Relaxed structures: GeC

Sheets with different numbers of (0001) layers were taken from layered GeC, stacked as in the bulk. Each sheet stands free in vacuum, and its atoms and in-plane lattice relaxed.

A sheet of GeC (P63/mmc), 1 layer, relaxed in LDA (CP2K):
2
Lattice="3.1667 0 0 -1.5834 2.7425 0 0 0 13" pbc="T T F"
Ge 0 0 6.5
C 1.583 0.914 6.5

A sheet of GeC (P63/mmc), 2 layers, relaxed in LDA (CP2K):
4
Lattice="3.1692 0 0 -1.5846 2.7446 0 0 0 16.5861" pbc="T T F"
C 1.585 0.915 6.535
Ge 0 0 6.565
Ge 0 0 10.021
C 0 1.83 10.051

A sheet of GeC (P63/mmc), 3 layers, relaxed in rev-vdW-DF2 (Quantum ESPRESSO):
6
Lattice="3.231 0 0 -1.6155 2.7981 0 0 0 20.1721" pbc="T T F"
Ge 0 0 6.49
C 1.615 0.933 6.467
Ge 0 0 10.086
C 0 1.865 10.086
Ge 0 0 13.683
C 1.615 0.933 13.705

A sheet of GeC (P63/mmc), 3 layers, relaxed in LDA (CP2K):
6
Lattice="3.1697 0 0 -1.5849 2.7451 0 0 0 20.1721" pbc="T T F"
Ge 0 0 6.6
C 1.585 0.915 6.571
Ge 0 0 10.086
C 0 1.83 10.086
Ge 0 0 13.573
C 1.585 0.915 13.601

A sheet of GeC (P63/mmc), 5 layers, relaxed in rev-vdW-DF2 (Quantum ESPRESSO):
10
Lattice="3.2313 0 0 -1.6157 2.7984 0 0 0 27.3443" pbc="T T F"
C 1.616 0.933 6.443
Ge 0 0 6.465
Ge 0 0 10.063
C 0 1.866 10.064
Ge 0 0 13.672
C 1.616 0.933 13.672
Ge 0 0 17.281
C 0 1.866 17.28
Ge 0 0 20.879
C 1.616 0.933 20.902

A sheet of GeC (P63/mmc), 5 layers, relaxed in LDA (CP2K):
10
Lattice="3.1703 0 0 -1.5852 2.7456 0 0 0 27.3443" pbc="T T F"
C 1.585 0.915 6.643
Ge 0 0 6.671
Ge 0 0 10.154
C 0 1.83 10.155
Ge 0 0 13.672
C 1.585 0.915 13.672
Ge 0 0 17.19
C 0 1.83 17.189
Ge 0 0 20.673
C 1.585 0.915 20.701
